Relaxed structures: Mg2TiGeO6

One point defect at a time was put into Mg2TiGeO6: Ge-on-Mg antisite (site 1 of 2); Mg vacancy (site 2 of 2); Mg-on-Ti antisite. The perfect cell has 40 atoms. Its lattice was held, and the atoms relaxed.

A neutral Ge-on-Mg antisite (site 1 of 2) in Mg2TiGeO6 (R3), 40-atom cell, relaxed in PBE (Quantum ESPRESSO):
{"group": "R3", "cell": {"a": 10.131, "c": 13.941}, "sites": [["Ge", "3a", 0, 0, 0.1495], ["Ge", "3a", 0, 0, 0.6417], ["Ge", "9b", 0.0005, 0.4988, 0.1484], ["Mg", "3a", 0, 0, 0.3582], ["Mg", "9b", 0.1672, 0.3346, 0.9771], ["Mg", "9b", 0.1682, 0.3365, 0.6917], ["O", "9b", 0.0058, 0.1511, 0.2433], ["O", "9b", 0.0115, 0.655, 0.2461], ["O", "9b", 0.0121, 0.2025, 0.5767], ["O", "9b", 0.02, 0.3471, 0.0848], ["O", "9b", 0.0214, 0.8487, 0.0864], ["O", "9b", 0.1542, 0.673, 0.0883], ["O", "9b", 0.1626, 0.1521, 0.7578], ["O", "9b", 0.1757, 0.4899, 0.579], ["Ti", "3a", 0, 0, 0.8571], ["Ti", "9b", 0.0044, 0.5036, 0.8516]]}

A neutral Mg vacancy (site 2 of 2) in Mg2TiGeO6 (R3), 40-atom cell, spin-polarized, relaxed in PBE (Quantum ESPRESSO):
{"group": "R3", "cell": {"a": 10.131, "c": 13.941}, "sites": [["Ge", "3a", 0, 0, 0.158], ["Ge", "9b", 0.1674, 0.3375, 0.4834], ["Mg", "3a", 0, 0, 0.6459], ["Mg", "9b", 0.1669, 0.8313, 0.6928], ["Mg", "9b", 0.1705, 0.346, 0.9787], ["O", "9b", 0.0073, 0.6542, 0.2468], ["O", "9b", 0.0085, 0.158, 0.2374], ["O", "9b", 0.015, 0.1856, 0.5753], ["O", "9b", 0.0204, 0.3505, 0.0854], ["O", "9b", 0.022, 0.8495, 0.0852], ["O", "9b", 0.1339, 0.6746, 0.087], ["O", "9b", 0.1568, 0.1453, 0.7552], ["O", "9b", 0.1724, 0.4861, 0.5781], ["Ti", "3a", 0, 0, 0.8565], ["Ti", "9b", 0.167, 0.8323, 0.1883]]}
